Relaxed structures: TiFe2Sn

Films of TiFe2Sn with (110) faces were cut to different thicknesses. Each has the bulk's composition, and bare surfaces. The in-plane lattice was held at the bulk's, and all atoms relaxed.

The (110) surface of TiFe2Sn (Fm-3m), 4.2 Å film, relaxed in PBEsol (VASP) (doubtful):
8
Lattice="4.2133 0 0 0 5.9585 0 0 0 15.1067" pbc="T T F"
Sn 2.107 0 6.138
Ti 2.107 2.979 6.556
Fe 0 1.365 6.788
Fe 0 4.594 6.788
Fe 2.107 1.615 8.319
Fe 2.107 4.344 8.319
Ti 0 0 8.551
Sn 0 2.979 8.969
